Crystal record: PdZrWS6 (Cm)

The starting structure is that of Ta2PdS6 (C2/m), with Ta replaced by equal parts of Zr and W in one ordered arrangement.

Method
PBE+D3(BJ): plane-wave DFT (VASP), gave the structure

Computing times, on virtual CPUs of a shared server
Method | k-points | One run
PBE+D3(BJ) (VASP) | 9×9×9 | 3.1 min on 4 CPUs
r2SCAN+rVV10 (VASP) | 9×9×9 | 5.2 min on 12 CPUs
One run is the wall time to compute the 9-atom cell from scratch, at fixed geometry with those k-points, plus any analysis of its bands, orbitals and charges, which differs between methods.

The density of states is a broadened average over interpolated bands, and can be 20% or more from the value at the Fermi level itself. The formation energy's elemental references include the S8 molecule.

Structure
The crystal is monoclinic, Cm (No. 8), with a = 11.356 Å, b = 3.260 Å, c = 9.797 Å, β = 113.4°. Its sites are S 2a (0.3534, 0, 0.473), 2a (0.9907, 0, 0.757), 2a (0.0017, 0, 0.240), 2a (0.6625, 0, 0.554), 2a (0.2183, 0, 0.108), 2a (0.7726, 0, 0.869); Zr 2a (0.6885, 0, 0.290); Pd 2a (0.9941, 0, 0.996); W 2a (0.3181, 0, 0.711).

Properties
Method | Formation energy (eV/atom) | Volume per atom (Å³) | Density of states at E_F (states/eV per atom)
PBE+D3(BJ) | −0.866 | 18.49 | 0.18

It has no band gap in PBE+D3(BJ), and the states at the Fermi level are mainly W d and S p.